Computed properties of NaAgLi2H8N4 (C2)

This crystal was derived from NaLiH4N2 (Fdd2; itself made from NaH2N by substitution) by replacing 50% of the Na by Ag in an ordered pattern.

Method
PBEsol: plane-wave DFT (VASP), gave the structure
HSE06: hybrid DFT (VASP), at the PBEsol geometry
PET-MAD-S 1.6: machine-learned potential, relaxed for itself

Computing times, on virtual CPUs of a shared server
Method | k-points | One run
PBEsol (VASP) | 5×5×5 | not given
r2SCAN (GPAW) | 5×5×5 | 8.1 min on 6 CPUs
HSE06 (VASP) | 3×3×3 | not given
PET-MAD-S 1.6 | n/a | under 1 s on 1 CPU
One run is the wall time to compute the 16-atom cell from scratch, at fixed geometry with those k-points, plus any analysis of its bands, orbitals and charges, which differs between methods.

The HSE06 k-mesh misses a band edge, which was reached by a step of 0.14 eV along the PBEsol bands.

Structure
data_NaAgLi2H8N4
_symmetry_space_group_name_H-M 'C2'
_symmetry_Int_Tables_number 5
_cell_length_a 7.751
_cell_length_b 10.175
_cell_length_c 5.37
_cell_angle_alpha 90
_cell_angle_beta 133.47
_cell_angle_gamma 90
loop_
_atom_site_label
_atom_site_fract_x
_atom_site_fract_y
_atom_site_fract_z
H1 0.3029 0.308 0.4126
H2 0.4009 0.9549 0.0603
H3 0.3058 0.1779 0.5963
H4 0.3495 0.0931 0.1448
Li1 0 0.165 0
Li2 0 0.3539 0.5
N1 0.2037 0.2589 0.4483
N2 0.2719 0.0029 0.0346
Ag1 0 0.0202 0.5
Na1 0 0.8695 0

Properties
Method | Band gap (eV) | Formation energy (eV/atom) | Volume per atom (Å³) | Harmonic-mean electron mass (m_e)
PBEsol | 2.18 | −0.369 | 9.61 | 0.555
HSE06 | 3.60 | n/a | n/a | n/a
PET-MAD-S 1.6 | n/a | −0.339 | 9.82 | n/a

In PBEsol the gap is indirect; the valence edge is mainly N p and Ag d; the conduction edge is mainly N s and Ag d. Local-orbital PBE in the program GPAW disagrees on the harmonic-mean electron mass, giving 0.744 m_e. Local-orbital PBEsol+D3 in the program SIESTA has no result, as its relaxation didn't settle in 14 steps.

Stability
At 0 K, PBEsol finds it unstable, with imaginary vibration at the zone centre (down to 159i cm⁻¹).